Computed properties of Hf2ZrSTe4Se (Cm)

Hf2ZrSTe4Se was modelled from Hf2ZrSSe5 (Cm; itself made from HfSe2 by substitution) by replacing 80% of the Se by Te in an ordered pattern.

How was it computed?
We optimised the atoms and lattice with plane-wave r2SCAN+D3(BJ) in VASP, keeping the symmetry. For comparison we relaxed it with rev-vdW-DF2 (VASP).

Computing times, on virtual CPUs of a shared Intel Xeon server
Method | k-points | One run
r2SCAN+D3(BJ) (VASP) | 9×6×9 | 2.6 min on 12 CPUs
rev-vdW-DF2 (VASP) | 9×6×9 | 2.2 min on 8 CPUs
r2SCAN+rVV10 (VASP) | 9×6×9 | 5.3 min on 8 CPUs
One run is the wall time to compute the 9-atom cell from scratch, at fixed geometry with those k-points, plus any analysis of its bands, orbitals and charges, which differs between methods.

The formation energy's elemental references include the S8 molecule. The density of states is a broadened average over interpolated bands, and can be 20% or more from the value at the Fermi level itself.

What does the calculation predict?
Method | Formation energy (eV/atom) | Volume per atom (Å³) | Density of states within 0.4 eV of E_F (states/eV per atom)
r2SCAN+D3(BJ) | −1.234 | 29.01 | 0.17
rev-vdW-DF2 | −1.060 | 28.27 | 0.25

It has no band gap in r2SCAN+D3(BJ), and the states at the Fermi level are mainly Hf d, Zr d and Te p.

What is known of its stability?
Its r2SCAN+D3(BJ) energy of mixing from Hf2ZrSSe5 and Hf2ZrSTe5 in the Cm structure is +3 meV/atom.

Where are the atoms?
Monoclinic, Cm (No. 8), with a = 20.126 Å, b = 3.888 Å, c = 6.675 Å, β = 91.4°
S 2a (0.5593, 0, 0.200)
Te 2a (0.4410, 0, 0.738), 2a (0.8916, 0, 0.270), 2a (0.1112, 0, 0.726), 2a (0.2215, 0, 0.271)
Se 2a (0.7760, 0, 0.782)
Zr 2a (0.0033, 0, 0.012)
Hf 2a (0.3312, 0, 0.999), 2a (0.6649, 0, 0.001)